Zn4SnS6 (Cc)

Zn4SnS6 was built from Cd4SiS6 (Cc) by replacing Cd by Zn, then replacing Si by Sn.

We optimised the atoms and lattice with plane-wave PBEsol in VASP, keeping the symmetry. We then ran the hybrid HSE06@PBE (GPAW) on the result. For comparison we relaxed it with the machine-learned potential MACE-MPA-0.

Computing times, on virtual CPUs of a shared server
Method | k-points | One run
PBEsol (VASP) | 4×4×2 | not given
r2SCAN (VASP) | 4×4×2 | not given
HSE06@PBE (GPAW) | 2×2×1 | 3 min on 4 CPUs
MACE-MPA-0 | n/a | under 1 s on 1 CPU
One run is the wall time to compute the 22-atom cell from scratch, at fixed geometry with those k-points, plus any analysis of its bands, orbitals and charges, which differs between methods.

The formation energy's elemental references include the S8 molecule.

data_Zn4SnS6
_symmetry_space_group_name_H-M 'Cc'
_symmetry_Int_Tables_number 9
_cell_length_a 11.855
_cell_length_b 7.003
_cell_length_c 11.844
_cell_angle_alpha 90
_cell_angle_beta 107.82
_cell_angle_gamma 90
loop_
_atom_site_label
_atom_site_fract_x
_atom_site_fract_y
_atom_site_fract_z
Sn1 0.2445 0.263 0.4382
S1 0.1839 0.4503 0.0009
S2 0.4508 0.7401 0.0099
S3 0.3687 0.712 0.3071
S4 0.1733 0.2473 0.232
S5 0.1747 0.0156 0.0016
S6 0.4955 0.2374 0.1835
Zn1 0.4821 0.1076 0.6937
Zn2 0.3272 0.422 0.1933
Zn3 0.1773 0.2281 0.8444
Zn4 0.4865 0.5952 0.4992

At 0 K, MACE-MPA-0 finds no imaginary vibration at the zone centre.

Property | Method and value
Band gap (eV) | PBEsol gives 1.18, HSE06@PBE gives 2.20
Formation energy (eV/atom) | PBEsol gives −0.512, MACE-MPA-0 gives −0.517
Volume per atom (Å³) | PBEsol gives 21.27, MACE-MPA-0 gives 22.68
Bulk modulus (GPa) | MACE-MPA-0 gives 40

In PBEsol the gap is direct; the valence edge is mainly S p.